Relaxed structures: WZnAl2

One point defect at a time was put into WZnAl2: Zn-on-Al antisite (site 2 of 2); Al-on-Zn antisite; Zn-on-W antisite. The perfect cell has 36 atoms. Its lattice was held, and the atoms relaxed.

WZnAl2 (I-4m2), relaxed in r2SCAN+SOC:
{"group": "I-4m2", "cell": {"a": 3.705, "c": 8.448}, "sites": [["Al", "2b", 0, 0, 0.5], ["Al", "2c", 0, 0.5, 0.25], ["W", "2a", 0, 0, 0], ["Zn", "2d", 0, 0.5, 0.75]]}

A neutral Zn-on-Al antisite (site 2 of 2) in WZnAl2 (I-4m2), 36-atom cell, relaxed in r2SCAN:
{"group": "I-4m2", "cell": {"a": 11.109, "c": 8.455}, "sites": [["Al", "2b", 0, 0, 0.5], ["Al", "8g", 0.1668, 0.1668, 0], ["Al", "8h", 0.1663, 0.3337, 0.75], ["Al", "8i", 0, 0.1664, 0.2495], ["Al", "8i", 0, 0.3354, 0.4926], ["W", "2a", 0, 0, 0], ["W", "8g", 0.1667, 0.1667, 0.5], ["W", "8i", 0, 0.3312, 0.9971], ["Zn", "2c", 0, 0.5, 0.25], ["Zn", "2d", 0, 0.5, 0.75], ["Zn", "8h", 0.1657, 0.3343, 0.25], ["Zn", "8i", 0, 0.167, 0.7485]]}

A neutral Zn-on-Al antisite (site 2 of 2) in WZnAl2 (I-4m2), 36-atom cell, relaxed in PBEsol:
{"group": "I-4m2", "cell": {"a": 11.082, "c": 8.446}, "sites": [["Al", "2b", 0, 0, 0.5], ["Al", "8g", 0.1668, 0.1668, 0], ["Al", "8h", 0.1663, 0.3337, 0.75], ["Al", "8i", 0, 0.1663, 0.2494], ["Al", "8i", 0, 0.3355, 0.4923], ["W", "2a", 0, 0, 0], ["W", "8g", 0.1667, 0.1667, 0.5], ["W", "8i", 0, 0.3313, 0.9972], ["Zn", "2c", 0, 0.5, 0.25], ["Zn", "2d", 0, 0.5, 0.75], ["Zn", "8h", 0.1656, 0.3344, 0.25], ["Zn", "8i", 0, 0.1671, 0.7484]]}

A neutral Zn-on-Al antisite (site 2 of 2) in WZnAl2 (I-4m2), 36-atom cell, relaxed in r2SCAN+SOC:
{"group": "I-4m2", "cell": {"a": 11.114, "c": 8.448}, "sites": [["Al", "2b", 0, 0, 0.5], ["Al", "8g", 0.1668, 0.1668, 0], ["Al", "8h", 0.1663, 0.6663, 0.75], ["Al", "8i", 0, 0.1664, 0.2495], ["Al", "8i", 0, 0.3355, 0.4927], ["W", "2a", 0, 0, 0], ["W", "8g", 0.1667, 0.1667, 0.5], ["W", "8i", 0, 0.3312, 0.9972], ["Zn", "2c", 0, 0.5, 0.25], ["Zn", "2d", 0, 0.5, 0.75], ["Zn", "8h", 0.1657, 0.3343, 0.25], ["Zn", "8i", 0, 0.167, 0.7485]]}

A neutral Al-on-Zn antisite in WZnAl2 (I-4m2), 36-atom cell, relaxed in r2SCAN:
{"group": "I-4m2", "cell": {"a": 11.109, "c": 8.455}, "sites": [["Al", "2a", 0, 0, 0], ["Al", "2b", 0, 0, 0.5], ["Al", "2c", 0, 0.5, 0.25], ["Al", "8g", 0.1691, 0.1691, 0.5], ["Al", "8h", 0.1666, 0.3334, 0.75], ["Al", "8i", 0, 0.1684, 0.2467], ["Al", "8i", 0, 0.3339, 0.9992], ["W", "2d", 0, 0.5, 0.75], ["W", "8h", 0.1667, 0.3333, 0.25], ["W", "8i", 0, 0.1642, 0.7462], ["Zn", "8g", 0.1659, 0.1659, 0], ["Zn", "8i", 0, 0.3332, 0.4994]]}

A neutral Al-on-Zn antisite in WZnAl2 (I-4m2), 36-atom cell, relaxed in PBEsol:
{"group": "I-4m2", "cell": {"a": 11.082, "c": 8.446}, "sites": [["Al", "2a", 0, 0, 0], ["Al", "2b", 0, 0, 0.5], ["Al", "2c", 0, 0.5, 0.25], ["Al", "8g", 0.1692, 0.1692, 0.5], ["Al", "8h", 0.1665, 0.3335, 0.75], ["Al", "8i", 0, 0.1685, 0.2464], ["Al", "8i", 0, 0.334, 0.9991], ["W", "2d", 0, 0.5, 0.75], ["W", "8h", 0.1667, 0.3333, 0.25], ["W", "8i", 0, 0.1642, 0.7462], ["Zn", "8g", 0.1659, 0.1659, 0], ["Zn", "8i", 0, 0.3331, 0.4994]]}

A neutral Al-on-Zn antisite in WZnAl2 (I-4m2), 36-atom cell, relaxed in r2SCAN+SOC:
{"group": "I-4m2", "cell": {"a": 11.114, "c": 8.448}, "sites": [["Al", "2a", 0, 0, 0], ["Al", "2b", 0, 0, 0.5], ["Al", "2c", 0, 0.5, 0.25], ["Al", "8g", 0.1691, 0.1691, 0.5], ["Al", "8h", 0.1666, 0.3334, 0.75], ["Al", "8i", 0, 0.1685, 0.2467], ["Al", "8i", 0, 0.3339, 0.9992], ["W", "2d", 0, 0.5, 0.75], ["W", "8h", 0.1667, 0.3333, 0.25], ["W", "8i", 0, 0.1642, 0.7462], ["Zn", "8g", 0.1659, 0.1659, 0], ["Zn", "8i", 0, 0.3332, 0.4994]]}

A neutral Zn-on-W antisite in WZnAl2 (I-4m2), 36-atom cell, relaxed in r2SCAN:
{"group": "I-4m2", "cell": {"a": 11.109, "c": 8.455}, "sites": [["Al", "2b", 0, 0, 0.5], ["Al", "2c", 0, 0.5, 0.25], ["Al", "8g", 0.1677, 0.1677, 0], ["Al", "8h", 0.1667, 0.3333, 0.75], ["Al", "8i", 0, 0.1718, 0.2508], ["Al", "8i", 0, 0.3338, 0.5019], ["W", "8g", 0.1643, 0.1643, 0.5], ["W", "8i", 0, 0.3346, 0.0002], ["Zn", "2a", 0, 0, 0], ["Zn", "2d", 0, 0.5, 0.75], ["Zn", "8h", 0.1668, 0.3332, 0.25], ["Zn", "8i", 0, 0.1666, 0.7527]]}

A neutral Zn-on-W antisite in WZnAl2 (I-4m2), 36-atom cell, relaxed in PBEsol:
{"group": "I-4m2", "cell": {"a": 11.082, "c": 8.446}, "sites": [["Al", "2b", 0, 0, 0.5], ["Al", "2c", 0, 0.5, 0.25], ["Al", "8g", 0.1674, 0.1674, 0], ["Al", "8h", 0.1668, 0.3332, 0.75], ["Al", "8i", 0, 0.1719, 0.2509], ["Al", "8i", 0, 0.3339, 0.5018], ["W", "8g", 0.1643, 0.1643, 0.5], ["W", "8i", 0, 0.3345, 0.0002], ["Zn", "2a", 0, 0, 0], ["Zn", "2d", 0, 0.5, 0.75], ["Zn", "8h", 0.1668, 0.3332, 0.25], ["Zn", "8i", 0, 0.1669, 0.7523]]}

A neutral Zn-on-W antisite in WZnAl2 (I-4m2), 36-atom cell, relaxed in r2SCAN+SOC:
{"group": "I-4m2", "cell": {"a": 11.114, "c": 8.448}, "sites": [["Al", "2b", 0, 0, 0.5], ["Al", "2c", 0, 0.5, 0.25], ["Al", "8g", 0.1677, 0.1677, 0], ["Al", "8h", 0.1667, 0.3333, 0.75], ["Al", "8i", 0, 0.1717, 0.2507], ["Al", "8i", 0, 0.3338, 0.5018], ["W", "8g", 0.1643, 0.1643, 0.5], ["W", "8i", 0, 0.3346, 0.0002], ["Zn", "2a", 0, 0, 0], ["Zn", "2d", 0, 0.5, 0.75], ["Zn", "8h", 0.1668, 0.3332, 0.25], ["Zn", "8i", 0, 0.1666, 0.7528]]}
